Relaxed structures: CdZnO2

Biaxial strain was applied to CdZnO2 in the (001) plane. Positive strain is tensile. Indices refer to the conventional cell of the ordered crystal (Cm). The atoms and the rest of the lattice relaxed, so that the only stress is the imposed one.

CdZnO2 (Cm), -1.5% biaxial strain in the (001) plane, relaxed in r2SCAN (VASP):
{"group": "Cm", "cell": {"a": 12.303, "b": 3.35, "c": 8.319, "beta": 103.96}, "sites": [["Cd", "2a", 0.0491, 0.5, 0.1086], ["Cd", "2a", 0.2274, 0, 0.4565], ["Cd", "2a", 0.2829, 0, 0.0526], ["O", "2a", 0.0133, 0, 0.6458], ["O", "2a", 0.066, 0, 0.2788], ["O", "2a", 0.1724, 0.5, 0.9601], ["O", "2a", 0.2375, 0.5, 0.6258], ["O", "2a", 0.363, 0, 0.3234], ["O", "2a", 0.4049, 0, 0.8963], ["Zn", "2a", 0.1046, 0.5, 0.721], ["Zn", "2a", 0.3901, 0.5, 0.7678], ["Zn", "2a", 0.4495, 0.5, 0.4027]]}

CdZnO2 (Cm), -1.5% biaxial strain in the (001) plane, relaxed in PBE (VASP):
{"group": "Cm", "cell": {"a": 12.481, "b": 3.398, "c": 8.413, "beta": 104.21}, "sites": [["Cd", "2a", 0.0503, 0.5, 0.1087], ["Cd", "2a", 0.2267, 0, 0.4559], ["Cd", "2a", 0.2831, 0, 0.0522], ["O", "2a", 0.0134, 0, 0.6464], ["O", "2a", 0.0653, 0, 0.278], ["O", "2a", 0.1731, 0.5, 0.9611], ["O", "2a", 0.2375, 0.5, 0.6246], ["O", "2a", 0.362, 0, 0.3241], ["O", "2a", 0.405, 0, 0.8975], ["Zn", "2a", 0.105, 0.5, 0.7208], ["Zn", "2a", 0.3903, 0.5, 0.7684], ["Zn", "2a", 0.4489, 0.5, 0.4018]]}

CdZnO2 (Cm), -3% biaxial strain in the (001) plane, relaxed in r2SCAN (VASP):
{"group": "Cm", "cell": {"a": 12.116, "b": 3.299, "c": 8.451, "beta": 103.59}, "sites": [["Cd", "2a", 0.0503, 0.5, 0.1086], ["Cd", "2a", 0.2275, 0, 0.4579], ["Cd", "2a", 0.2843, 0, 0.0552], ["O", "2a", 0.0111, 0, 0.642], ["O", "2a", 0.0671, 0, 0.279], ["O", "2a", 0.1719, 0.5, 0.9566], ["O", "2a", 0.2374, 0.5, 0.6268], ["O", "2a", 0.3615, 0, 0.3207], ["O", "2a", 0.4064, 0, 0.8982], ["Zn", "2a", 0.1036, 0.5, 0.7224], ["Zn", "2a", 0.3897, 0.5, 0.7688], ["Zn", "2a", 0.4497, 0.5, 0.403]]}

CdZnO2 (Cm), -3% biaxial strain in the (001) plane, relaxed in PBE (VASP):
{"group": "Cm", "cell": {"a": 12.291, "b": 3.346, "c": 8.543, "beta": 103.87}, "sites": [["Cd", "2a", 0.0506, 0.5, 0.1085], ["Cd", "2a", 0.2269, 0, 0.4568], ["Cd", "2a", 0.2841, 0, 0.055], ["O", "2a", 0.0117, 0, 0.6433], ["O", "2a", 0.0663, 0, 0.2781], ["O", "2a", 0.1722, 0.5, 0.958], ["O", "2a", 0.2377, 0.5, 0.6252], ["O", "2a", 0.3609, 0, 0.3217], ["O", "2a", 0.4058, 0, 0.8991], ["Zn", "2a", 0.1048, 0.5, 0.722], ["Zn", "2a", 0.39, 0.5, 0.7692], ["Zn", "2a", 0.4496, 0.5, 0.4027]]}

CdZnO2 (Cm), -4.5% biaxial strain in the (001) plane, relaxed in r2SCAN (VASP):
{"group": "Cm", "cell": {"a": 11.928, "b": 3.248, "c": 8.565, "beta": 102.93}, "sites": [["Cd", "2a", 0.048, 0.5, 0.1081], ["Cd", "2a", 0.2303, 0, 0.4584], ["Cd", "2a", 0.2823, 0, 0.0587], ["O", "2a", 0.0087, 0, 0.6393], ["O", "2a", 0.0714, 0, 0.2793], ["O", "2a", 0.1695, 0.5, 0.953], ["O", "2a", 0.2375, 0.5, 0.6267], ["O", "2a", 0.3632, 0, 0.3173], ["O", "2a", 0.4054, 0, 0.9006], ["Zn", "2a", 0.103, 0.5, 0.7231], ["Zn", "2a", 0.3883, 0.5, 0.7706], ["Zn", "2a", 0.453, 0.5, 0.4041]]}

CdZnO2 (Cm), -4.5% biaxial strain in the (001) plane, relaxed in PBE (VASP):
{"group": "Cm", "cell": {"a": 12.101, "b": 3.294, "c": 8.669, "beta": 103.55}, "sites": [["Cd", "2a", 0.0511, 0.5, 0.1083], ["Cd", "2a", 0.2271, 0, 0.4576], ["Cd", "2a", 0.285, 0, 0.0577], ["O", "2a", 0.0099, 0, 0.6402], ["O", "2a", 0.0674, 0, 0.2781], ["O", "2a", 0.1715, 0.5, 0.9549], ["O", "2a", 0.2378, 0.5, 0.6258], ["O", "2a", 0.3598, 0, 0.3193], ["O", "2a", 0.4066, 0, 0.9006], ["Zn", "2a", 0.1045, 0.5, 0.7233], ["Zn", "2a", 0.3897, 0.5, 0.77], ["Zn", "2a", 0.4503, 0.5, 0.4035]]}

CdZnO2 (Cm), -4.5% biaxial strain in the (001) plane, other dimensions held, relaxed in r2SCAN (VASP):
{"group": "Cm", "cell": {"a": 11.928, "b": 3.248, "c": 8.153, "beta": 103.81}, "sites": [["Cd", "2a", 0.0396, 0.5, 0.1112], ["Cd", "2a", 0.2476, 0, 0.4604], ["Cd", "2a", 0.2714, 0, 0.0571], ["O", "2a", 0.005, 0, 0.6443], ["O", "2a", 0.0845, 0, 0.2837], ["O", "2a", 0.1617, 0.5, 0.9548], ["O", "2a", 0.2322, 0.5, 0.6234], ["O", "2a", 0.3765, 0, 0.3134], ["O", "2a", 0.396, 0, 0.9], ["Zn", "2a", 0.0983, 0.5, 0.7167], ["Zn", "2a", 0.3844, 0.5, 0.7726], ["Zn", "2a", 0.4636, 0.5, 0.4018]]}

CdZnO2 (Cm), -4.5% biaxial strain in the (001) plane, other dimensions held, relaxed in PBE (VASP):
{"group": "Cm", "cell": {"a": 12.101, "b": 3.294, "c": 8.256, "beta": 103.95}, "sites": [["Cd", "2a", 0.0502, 0.5, 0.1097], ["Cd", "2a", 0.2302, 0, 0.4569], ["Cd", "2a", 0.2831, 0, 0.0538], ["O", "2a", 0.011, 0, 0.6443], ["O", "2a", 0.0682, 0, 0.2806], ["O", "2a", 0.1717, 0.5, 0.9576], ["O", "2a", 0.2361, 0.5, 0.6263], ["O", "2a", 0.3634, 0, 0.3205], ["O", "2a", 0.4057, 0, 0.898], ["Zn", "2a", 0.102, 0.5, 0.7199], ["Zn", "2a", 0.3892, 0.5, 0.7692], ["Zn", "2a", 0.4499, 0.5, 0.4027]]}
